Relaxed structures: MnFe2Co3Ni6

One point defect at a time was put into MnFe2Co3Ni6: Fe vacancy; Fe-on-Co antisite (next to 2 Co, 2 Fe, 2 Mn and 6 Ni); Fe-on-Co antisite (next to 4 Co, 2 Fe, 2 Mn and 4 Ni). The perfect cell has 24 atoms. Its lattice was held, and the atoms relaxed.

A neutral Fe vacancy in MnFe2Co3Ni6 (P2/m), 24-atom cell, spin-polarized, relaxed in PBEsol:
23
Lattice="4.9363 -3.477 -0.0229 4.9363 3.477 -0.0229 -2.5026 0 7.4203" pbc="T T T"
Fe 1.216 0 1.233
Ni 3.693 0 1.19
Fe 6.178 0 1.213
Ni 8.62 0 1.175
Ni 4.911 -1.748 2.436
Ni 4.911 1.748 2.436
Co 2.442 -1.727 2.459
Co 2.442 1.727 2.459
Mn 3.709 0 3.696
Co 6.148 0 3.673
Mn 8.589 0 3.681
Co 1.218 0 3.755
Co 4.958 -1.783 4.933
Co 4.958 1.783 4.933
Ni 2.446 -1.714 4.952
Ni 2.446 1.714 4.952
Fe 6.138 0 6.113
Ni -1.242 0 6.197
Ni 3.677 0 6.161
Ni -0.028 -1.72 7.396
Ni 2.419 -1.715 7.381
Ni -0.028 1.72 7.396
Ni 2.419 1.715 7.381

A neutral Fe-on-Co antisite (next to 2 Co, 2 Fe, 2 Mn and 6 Ni) in MnFe2Co3Ni6 (P2/m), 24-atom cell, spin-polarized, relaxed in PBEsol:
24
Lattice="4.9363 -3.477 -0.0229 4.9363 3.477 -0.0229 -2.5026 0 7.4203" pbc="T T T"
Ni 4.939 -1.738 -0.024
Ni 7.395 -1.738 -0.033
Ni 4.929 1.738 -0.021
Ni 3.691 -0.006 1.2
Fe 6.163 0.015 1.235
Ni 8.627 0.006 1.177
Fe 1.227 -0.015 1.258
Ni 4.919 -1.738 2.423
Ni 4.911 1.738 2.437
Co 2.445 -1.738 2.456
Fe 2.445 1.738 2.463
Mn 3.694 -3.46 3.695
Co 1.219 -0.01 3.7
Mn 3.694 -0.017 3.695
Co 6.156 0.01 3.677
Ni 2.456 -1.738 4.948
Co 4.934 -1.738 4.91
Ni 2.463 1.738 4.943
Co 4.92 1.738 4.913
Fe 1.198 0.001 6.133
Fe 6.135 -0.001 6.11
Ni -1.259 0 6.198
Ni 3.677 0 6.175
Ni 4.902 1.738 7.381

A neutral Fe-on-Co antisite (next to 4 Co, 2 Fe, 2 Mn and 4 Ni) in MnFe2Co3Ni6 (P2/m), 24-atom cell, spin-polarized, relaxed in PBEsol:
{"group": "C2/m", "cell": {"a": 9.873, "b": 6.954, "c": 7.831, "beta": 108.9}, "sites": [["Co", "2d", 0, 0.5, 0.5], ["Co", "8j", 0.0834, 0.2492, 0.3326], ["Fe", "2c", 0, 0, 0.5], ["Fe", "4i", 0.0808, 0.5, 0.828], ["Fe", "4i", 0.081, 0, 0.8307], ["Mn", "4i", 0.2471, 0.5, 0.5007], ["Ni", "4e", 0.25, 0.25, 0], ["Ni", "4g", 0, 0.2505, 0], ["Ni", "4i", 0.1661, 0, 0.1644], ["Ni", "4i", 0.1664, 0.5, 0.1642], ["Ni", "8j", 0.1679, 0.2487, 0.6691]]}
